Relaxed structures: CdHg2Te3

In CdHg2Te3, one Cd atom in 6 was replaced by Zn or Tl. All runs used one cell of 36 atoms, in which the atoms and the lattice relaxed.

CdHg2Te3 (Cc), relaxed in HSE06:
{"group": "Cc", "cell": {"a": 8.035, "b": 13.921, "c": 8.04, "beta": 109.47}, "sites": [["Cd", "4a", 0.4996, 0.0835, 0.5], ["Hg", "4a", 0.499, 0.2501, 0.9994], ["Hg", "4a", 0.4993, 0.4168, 0.4997], ["Te", "4a", 0.124, 0.2498, 0.8744], ["Te", "4a", 0.1242, 0.4167, 0.3748], ["Te", "4a", 0.1242, 0.0834, 0.3747]]}

CdHg2Te3 (Cc), relaxed in CAM-B3LYP:
{"group": "Cc", "cell": {"a": 8.047, "b": 13.939, "c": 8.054, "beta": 109.48}, "sites": [["Cd", "4a", 0.4997, 0.0834, 0.5001], ["Hg", "4a", 0.499, 0.4167, 0.4996], ["Hg", "4a", 0.4991, 0.2501, 0.9994], ["Te", "4a", 0.1239, 0.4169, 0.3745], ["Te", "4a", 0.1239, 0.2501, 0.8746], ["Te", "4a", 0.1247, 0.0833, 0.3748]]}

Zn substituting for Cd in CdHg2Te3 (Cc), 1 in 6, relaxed in r2SCAN:
36
Lattice="1.3321 -6.9439 7.5484 1.3319 6.944 7.5485 -10.6845 0.0002 7.5407" pbc="T T T"
Hg -1.299 -1.154 3.811
Te -2.658 1.183 4.683
Hg -2.634 -3.468 7.527
Cd -6.686 -1.158 7.533
Hg -2.629 1.147 7.521
Zn 1.334 -1.158 7.559
Hg 1.335 3.437 7.562
Te 0.073 -3.354 8.428
Te 0.071 1.03 8.442
Te -4.005 -1.16 8.469
Te -8.013 1.139 8.534
Te -4.002 3.462 8.477
Te 0.019 5.781 8.517
Cd -4.008 -5.789 11.315
Hg 0.012 -3.438 11.265
Hg -4.004 -1.154 11.308
Cd 0.008 1.131 11.279
Hg -4.007 3.48 11.311
Hg -8.024 -3.436 11.373
Cd -8.023 1.134 11.371
Te -1.321 3.451 12.236
Te -5.364 5.793 12.248
Te -5.332 -3.474 12.275
Te -1.333 -1.152 12.28
Te -5.34 1.161 12.274
Te -9.347 3.471 12.266
Te -9.345 -1.149 12.433
Hg -9.349 -5.765 15.098
Hg -5.374 -3.467 15.114
Cd -1.325 -1.158 15.117
Hg -5.374 1.148 15.113
Te -6.819 -1.161 15.978
Te -2.672 1.161 16.035
Te -6.679 3.485 16.077
Hg -6.709 -1.156 18.815
Te -8.022 1.16 19.811

Zn substituting for Cd in CdHg2Te3 (Cc), 1 in 6, relaxed in PBEsol:
36
Lattice="1.3209 -6.8796 7.487 1.3227 6.8801 7.4871 -10.5735 -0.0013 7.4741" pbc="T T T"
Hg -1.285 -1.145 3.778
Te -2.629 1.169 4.647
Hg 1.321 -5.71 7.498
Hg -2.605 -3.437 7.468
Cd -6.615 -1.147 7.466
Hg -2.605 1.138 7.463
Hg 1.325 3.409 7.501
Te 0.074 -3.325 8.365
Te -3.962 -1.149 8.4
Te 0.072 1.026 8.371
Te -3.957 3.432 8.408
Te 0.023 5.729 8.447
Te -7.928 1.13 8.456
Cd -3.963 -5.736 11.218
Hg 0.016 -3.412 11.179
Hg -3.961 -1.145 11.214
Cd 0.013 1.123 11.183
Hg -3.959 3.444 11.219
Hg -7.937 -3.411 11.27
Cd -7.939 1.12 11.267
Te -1.301 3.419 12.138
Te -5.302 5.738 12.144
Te -5.274 -3.443 12.172
Te -1.314 -1.141 12.176
Te -5.282 1.15 12.171
Te -9.246 3.436 12.161
Te -9.245 -1.142 12.32
Hg -5.311 -3.433 14.989
Zn -9.249 -1.149 14.969
Cd -1.305 -1.147 14.987
Hg -5.313 1.135 14.986
Te -6.739 -1.15 15.849
Te -2.639 1.151 15.901
Te -6.603 3.452 15.939
Hg -6.632 -1.146 18.663
Te -7.933 1.149 19.646

Zn substituting for Cd in CdHg2Te3 (Cc), 1 in 6, relaxed in HSE06:
36
Lattice="1.3275 -6.9338 7.5539 1.327 6.9343 7.5545 -10.6846 0.0006 7.5532" pbc="T T T"
Hg -1.307 -1.154 3.814
Te -2.658 1.176 4.698
Hg -2.64 -3.458 7.542
Cd -6.686 -1.158 7.54
Hg -2.64 1.147 7.538
Hg 1.33 -5.757 7.566
Te 0.06 -3.362 8.446
Te 0.06 1.046 8.445
Te -4.006 -1.156 8.487
Te -8.015 1.146 8.532
Te -4.008 3.456 8.492
Te 0.015 5.776 8.524
Cd -4.011 -5.777 11.323
Hg 0.006 -3.443 11.287
Hg -4.01 -1.153 11.327
Cd 0.002 1.136 11.287
Hg -4.009 3.468 11.328
Hg -8.024 -3.443 11.382
Cd -8.026 1.135 11.373
Te -5.341 -3.464 12.29
Te -1.34 -1.153 12.28
Te -5.344 1.158 12.289
Te -9.352 3.469 12.283
Te -1.33 3.452 12.256
Te -5.365 5.78 12.256
Te -9.35 -1.154 12.423
Hg -5.375 -3.455 15.131
Zn -9.355 -1.158 15.109
Cd -1.334 -1.157 15.121
Hg -5.378 1.146 15.129
Hg -9.353 3.442 15.121
Te -6.811 -1.156 16.007
Te -2.681 1.164 16.044
Te -6.688 3.476 16.091
Hg -6.713 -1.154 18.847
Te -8.027 1.157 19.836

Zn substituting for Cd in CdHg2Te3 (Cc), 1 in 6, relaxed in CAM-B3LYP:
36
Lattice="1.3292 -6.9436 7.5644 1.3288 6.944 7.5648 -10.7012 0.0005 7.564" pbc="T T T"
Hg -1.309 -1.156 3.817
Te -2.666 1.176 4.705
Hg -2.647 -3.463 7.553
Cd -6.696 -1.158 7.553
Hg -2.644 1.148 7.55
Te 0.059 -3.366 8.458
Te -4.015 -1.157 8.498
Te 0.059 1.048 8.461
Te -8.026 1.145 8.545
Te -4.013 3.466 8.503
Te 0.01 5.785 8.532
Cd -4.018 -5.786 11.339
Hg 0.004 -3.449 11.305
Hg -4.015 -1.155 11.345
Cd 0.002 1.137 11.305
Hg -4.017 3.473 11.344
Hg -8.037 -3.448 11.396
Cd -8.038 1.137 11.388
Te -5.349 -3.473 12.304
Te -1.34 -1.153 12.299
Te -5.356 1.159 12.304
Te -9.365 3.47 12.297
Te -1.332 3.454 12.271
Te -5.371 5.791 12.277
Te -9.364 -1.153 12.439
Hg -9.367 -5.764 15.14
Zn -9.37 -1.158 15.13
Cd -1.338 -1.158 15.14
Hg -5.385 1.148 15.149
Hg -9.368 3.447 15.141
Hg -5.385 -3.461 15.15
Te -6.821 -1.158 16.03
Te -2.684 1.162 16.07
Te -6.698 3.483 16.11
Hg -6.72 -1.156 18.877
Te -8.042 1.158 19.861

Tl substituting for Cd in CdHg2Te3 (Cc), 1 in 6, relaxed in r2SCAN:
36
Lattice="1.327 -7.0113 7.6353 1.3475 6.9961 7.6177 -10.7565 -0.0253 7.6239" pbc="T T T"
Hg -1.376 -1.176 3.775
Te -2.702 1.133 4.797
Hg -2.727 -3.54 7.639
Cd -6.702 -1.178 7.628
Tl 1.311 -1.194 7.628
Hg -2.71 1.14 7.643
Te -0.018 5.814 8.549
Te -4.029 -1.191 8.599
Te -8.056 1.148 8.552
Te -0.04 1.285 8.643
Te -4.029 3.488 8.575
Te -0.069 -3.632 8.669
Hg -8.053 -3.563 11.406
Hg -4.046 -1.197 11.441
Cd -8.048 1.169 11.391
Hg -4.015 3.493 11.425
Cd -4.055 -5.86 11.459
Hg -0.037 -3.54 11.523
Cd -0.012 1.158 11.482
Te -9.402 -1.182 12.247
Te -5.382 -3.524 12.4
Te -1.355 -1.173 12.408
Te -5.373 1.157 12.364
Te -9.401 3.472 12.38
Te -1.338 3.497 12.412
Te -5.354 5.819 12.406
Cd -1.379 -1.195 15.25
Hg -5.351 1.167 15.201
Hg -9.369 3.503 15.225
Hg -9.424 -5.912 15.256
Hg -5.387 -3.533 15.25
Te -2.695 1.13 16.229
Te -6.694 3.483 16.177
Te -6.617 -1.166 16.252
Hg -6.721 -1.199 19.104
Te -8.073 1.141 20.022

Tl substituting for Cd in CdHg2Te3 (Cc), 1 in 6, relaxed in PBEsol:
36
Lattice="1.3123 -6.9443 7.559 1.3344 6.9304 7.5424 -10.644 -0.0261 7.548" pbc="T T T"
Hg -1.362 -1.166 3.743
Te -2.67 1.129 4.737
Cd -6.631 -1.171 7.547
Hg -2.698 -3.501 7.556
Tl 1.307 -1.169 7.566
Hg -2.689 1.127 7.553
Te -3.987 -1.18 8.513
Te -7.972 1.127 8.476
Te -3.984 3.454 8.491
Te -0.013 5.764 8.468
Te -0.058 -3.583 8.57
Te -0.044 1.269 8.557
Cd -4.012 -5.807 11.339
Hg -7.968 -3.525 11.298
Hg -4.003 -1.183 11.329
Cd -7.964 1.153 11.288
Hg -3.98 3.458 11.312
Hg -0.032 -3.495 11.395
Cd -0.014 1.142 11.37
Te -9.305 -1.173 12.151
Te -5.316 1.145 12.246
Te -5.322 -3.493 12.273
Te -1.342 -1.163 12.289
Te -9.301 3.436 12.259
Te -1.324 3.463 12.282
Te -5.301 5.765 12.278
Hg -9.322 -5.854 15.097
Hg -5.329 -3.519 15.092
Cd -1.364 -1.183 15.104
Hg -5.302 1.161 15.058
Hg -9.277 3.469 15.076
Te -6.627 3.455 16.022
Te -6.543 -1.165 16.087
Te -2.665 1.124 16.064
Hg -6.66 -1.19 18.911
Te -7.988 1.13 19.818

Tl substituting for Cd in CdHg2Te3 (Cc), 1 in 6, relaxed in HSE06:
36
Lattice="1.3399 -6.9937 7.6137 1.3401 6.993 7.613 -10.7726 -0.0006 7.6097" pbc="T T T"
Hg -1.373 -1.164 3.779
Te -2.701 1.147 4.787
Hg -2.727 -3.505 7.627
Cd -6.722 -1.167 7.622
Tl 1.337 -1.164 7.63
Hg -2.734 1.168 7.63
Te -8.072 1.172 8.533
Te -0.022 5.827 8.546
Te -0.066 -3.618 8.626
Te -4.04 -1.17 8.581
Te -0.07 1.293 8.62
Te -4.037 3.505 8.578
Cd -4.042 -5.828 11.423
Hg -8.06 -3.525 11.381
Hg -4.04 -1.165 11.424
Cd -8.068 1.189 11.377
Hg -4.039 3.495 11.427
Hg -0.012 -3.52 11.472
Cd -0.013 1.186 11.462
Te -9.424 -1.168 12.226
Te -5.387 -3.496 12.363
Te -1.35 -1.166 12.368
Te -5.388 1.166 12.359
Te -9.42 3.499 12.365
Te -1.358 3.515 12.398
Te -5.364 5.828 12.393
Hg -9.421 -5.862 15.213
Hg -5.362 -3.514 15.21
Cd -1.366 -1.17 15.212
Hg -5.359 1.18 15.204
Hg -9.415 3.533 15.214
Te -6.729 3.486 16.147
Te -6.602 -1.165 16.223
Te -2.696 1.152 16.188
Hg -6.71 -1.164 19.07
Te -8.08 1.166 19.978
